Computed properties of CaIn2O4 (R-3m)

This crystal was modelled from SrBi2O4 (R-3m) by replacing Bi by In, then replacing Sr by Ca.

Method
Structure relaxed by r2SCAN+rVV10 in the program VASP. Relaxed separately: rev-vdW-DF2 (VASP).

Computing times, on virtual CPUs of a shared Intel Xeon server
Method | k-points | One run
r2SCAN+rVV10 (VASP) | 12×12×12 | 2.1 min on 12 CPUs
rev-vdW-DF2 (VASP) | 12×12×12 | 3.1 min on 6 CPUs
SCAN+rVV10 (VASP) | 12×12×12 | 6 min on 4 CPUs
One run is the wall time to compute the 7-atom cell from scratch, at fixed geometry with those k-points, plus any analysis of its bands, orbitals and charges, which differs between methods.

Structure
{"space_group": "R-3m (No. 166, hexagonal axes)", "abc_angstrom": [3.631, 3.631, 27.132], "angles": [90, 90, 120], "sites": [["O", "6c", 0, 0, 0.1341], ["O", "6c", 0, 0, 0.291], ["Ca", "3a", 0, 0, 0], ["In", "6c", 0, 0, 0.2178]]}

Ca has 6 O at 2.39 Å; In has 5 O at 1.99 to 2.27 Å.

Properties
Property | Method and value
Band gap (eV) | r2SCAN+rVV10 gives 1.10, rev-vdW-DF2 gives 0.68
Formation energy (eV/atom) | r2SCAN+rVV10 gives −2.211, rev-vdW-DF2 gives −2.082
Volume per atom (Å³) | r2SCAN+rVV10 gives 14.75, rev-vdW-DF2 gives 15.03
Harmonic-mean electron mass (m_e) | r2SCAN+rVV10 gives 0.298
Harmonic-mean hole mass (m_e) | r2SCAN+rVV10 gives 1.88

In r2SCAN+rVV10 the gap is nearly direct; the valence edge is mainly O p; the conduction edge is mainly O p and In s.